Relaxed structures: SrCaHf2N4

Biaxial strain was applied to SrCaHf2N4 in the (001) plane. Positive strain is tensile. The atoms and the rest of the lattice relaxed, so that the only stress is the imposed one.

SrCaHf2N4 (P4mm), relaxed in r2SCAN:
{"group": "P4mm", "cell": {"a": 3.985, "c": 8.154}, "sites": [["Ca", "1b", 0.5, 0.5, 0.2903], ["Hf", "1a", 0, 0, 0.5651], ["Hf", "1b", 0.5, 0.5, 0.7566], ["N", "1a", 0, 0, 0.321], ["N", "1b", 0.5, 0.5, 0.0024], ["N", "2c", 0, 0.5, 0.6627], ["Sr", "1a", 0, 0, 0.0183]]}

SrCaHf2N4 (P4mm), relaxed in r2SCAN+D3(BJ):
{"group": "P4mm", "cell": {"a": 3.972, "c": 8.123}, "sites": [["Ca", "1b", 0.5, 0.5, 0.2908], ["Hf", "1a", 0, 0, 0.5647], ["Hf", "1b", 0.5, 0.5, 0.757], ["N", "1a", 0, 0, 0.3202], ["N", "1b", 0.5, 0.5, 0.0032], ["N", "2c", 0, 0.5, 0.6627], ["Sr", "1a", 0, 0, 0.0178]]}

SrCaHf2N4 (P4mm), -0.8% biaxial strain in the (001) plane, relaxed in r2SCAN:
{"group": "P4mm", "cell": {"a": 3.953, "c": 8.214}, "sites": [["Ca", "1b", 0.5, 0.5, 0.2896], ["Hf", "1a", 0, 0, 0.564], ["Hf", "1b", 0.5, 0.5, 0.7577], ["N", "1a", 0, 0, 0.321], ["N", "1b", 0.5, 0.5, 0.0022], ["N", "2c", 0, 0.5, 0.6625], ["Sr", "1a", 0, 0, 0.0195]]}

SrCaHf2N4 (P4mm), -0.8% biaxial strain in the (001) plane, relaxed in PBEsol:
{"group": "P4mm", "cell": {"a": 3.932, "c": 8.17}, "sites": [["Ca", "1b", 0.5, 0.5, 0.2901], ["Hf", "1a", 0, 0, 0.5638], ["Hf", "1b", 0.5, 0.5, 0.7578], ["N", "1a", 0, 0, 0.3196], ["N", "1b", 0.5, 0.5, 0.0035], ["N", "2c", 0, 0.5, 0.6624], ["Sr", "1a", 0, 0, 0.0193]]}

SrCaHf2N4 (P4mm), -0.8% biaxial strain in the (001) plane, relaxed in r2SCAN+D3(BJ):
{"group": "P4mm", "cell": {"a": 3.94, "c": 8.183}, "sites": [["Ca", "1b", 0.5, 0.5, 0.2901], ["Hf", "1a", 0, 0, 0.5636], ["Hf", "1b", 0.5, 0.5, 0.7581], ["N", "1a", 0, 0, 0.3202], ["N", "1b", 0.5, 0.5, 0.003], ["N", "2c", 0, 0.5, 0.6625], ["Sr", "1a", 0, 0, 0.0191]]}

SrCaHf2N4 (P4mm), +0.8% biaxial strain in the (001) plane, relaxed in r2SCAN:
{"group": "P4mm", "cell": {"a": 4.017, "c": 8.096}, "sites": [["Ca", "1b", 0.5, 0.5, 0.291], ["Hf", "1a", 0, 0, 0.5661], ["Hf", "1b", 0.5, 0.5, 0.7556], ["N", "1a", 0, 0, 0.321], ["N", "1b", 0.5, 0.5, 0.0025], ["N", "2c", 0, 0.5, 0.6629], ["Sr", "1a", 0, 0, 0.0171]]}

SrCaHf2N4 (P4mm), +0.8% biaxial strain in the (001) plane, relaxed in PBEsol:
{"group": "P4mm", "cell": {"a": 3.995, "c": 8.048}, "sites": [["Ca", "1b", 0.5, 0.5, 0.2916], ["Hf", "1a", 0, 0, 0.5661], ["Hf", "1b", 0.5, 0.5, 0.7555], ["N", "1a", 0, 0, 0.3196], ["N", "1b", 0.5, 0.5, 0.0037], ["N", "2c", 0, 0.5, 0.6627], ["Sr", "1a", 0, 0, 0.0169]]}

SrCaHf2N4 (P4mm), +0.8% biaxial strain in the (001) plane, relaxed in r2SCAN+D3(BJ):
{"group": "P4mm", "cell": {"a": 4.004, "c": 8.065}, "sites": [["Ca", "1b", 0.5, 0.5, 0.2916], ["Hf", "1a", 0, 0, 0.5658], ["Hf", "1b", 0.5, 0.5, 0.7559], ["N", "1a", 0, 0, 0.3202], ["N", "1b", 0.5, 0.5, 0.0033], ["N", "2c", 0, 0.5, 0.6628], ["Sr", "1a", 0, 0, 0.0166]]}

SrCaHf2N4 (P4mm), +1.6% biaxial strain in the (001) plane, relaxed in r2SCAN:
{"group": "P4mm", "cell": {"a": 4.049, "c": 8.041}, "sites": [["Ca", "1b", 0.5, 0.5, 0.2916], ["Hf", "1a", 0, 0, 0.5672], ["Hf", "1b", 0.5, 0.5, 0.7545], ["N", "1a", 0, 0, 0.321], ["N", "1b", 0.5, 0.5, 0.0026], ["N", "2c", 0, 0.5, 0.663], ["Sr", "1a", 0, 0, 0.016]]}

SrCaHf2N4 (P4mm), +1.6% biaxial strain in the (001) plane, relaxed in PBEsol:
{"group": "P4mm", "cell": {"a": 4.027, "c": 7.992}, "sites": [["Ca", "1b", 0.5, 0.5, 0.2924], ["Hf", "1a", 0, 0, 0.5673], ["Hf", "1b", 0.5, 0.5, 0.7544], ["N", "1a", 0, 0, 0.3197], ["N", "1b", 0.5, 0.5, 0.0038], ["N", "2c", 0, 0.5, 0.6629], ["Sr", "1a", 0, 0, 0.0158]]}

SrCaHf2N4 (P4mm), +1.6% biaxial strain in the (001) plane, relaxed in r2SCAN+D3(BJ):
{"group": "P4mm", "cell": {"a": 4.035, "c": 8.01}, "sites": [["Ca", "1b", 0.5, 0.5, 0.2923], ["Hf", "1a", 0, 0, 0.5668], ["Hf", "1b", 0.5, 0.5, 0.7548], ["N", "1a", 0, 0, 0.3202], ["N", "1b", 0.5, 0.5, 0.0033], ["N", "2c", 0, 0.5, 0.663], ["Sr", "1a", 0, 0, 0.0155]]}

SrCaHf2N4 (P4mm), +1.6% biaxial strain in the (001) plane, other dimensions held, relaxed in r2SCAN:
{"group": "P4mm", "cell": {"a": 4.049, "c": 8.154}, "sites": [["Ca", "1b", 0.5, 0.5, 0.2898], ["Hf", "1a", 0, 0, 0.567], ["Hf", "1b", 0.5, 0.5, 0.7548], ["N", "1a", 0, 0, 0.3226], ["N", "1b", 0.5, 0.5, 0.0009], ["N", "2c", 0, 0.5, 0.663], ["Sr", "1a", 0, 0, 0.0179]]}

SrCaHf2N4 (P4mm), +1.6% biaxial strain in the (001) plane, other dimensions held, relaxed in PBEsol:
{"group": "P4mm", "cell": {"a": 4.027, "c": 8.108}, "sites": [["Ca", "1b", 0.5, 0.5, 0.2903], ["Hf", "1a", 0, 0, 0.567], ["Hf", "1b", 0.5, 0.5, 0.7547], ["N", "1a", 0, 0, 0.3213], ["N", "1b", 0.5, 0.5, 0.0021], ["N", "2c", 0, 0.5, 0.6629], ["Sr", "1a", 0, 0, 0.0178]]}

SrCaHf2N4 (P4mm), +1.6% biaxial strain in the (001) plane, other dimensions held, relaxed in r2SCAN+D3(BJ):
{"group": "P4mm", "cell": {"a": 4.035, "c": 8.123}, "sites": [["Ca", "1b", 0.5, 0.5, 0.2904], ["Hf", "1a", 0, 0, 0.5666], ["Hf", "1b", 0.5, 0.5, 0.7551], ["N", "1a", 0, 0, 0.3218], ["N", "1b", 0.5, 0.5, 0.0017], ["N", "2c", 0, 0.5, 0.6629], ["Sr", "1a", 0, 0, 0.0175]]}
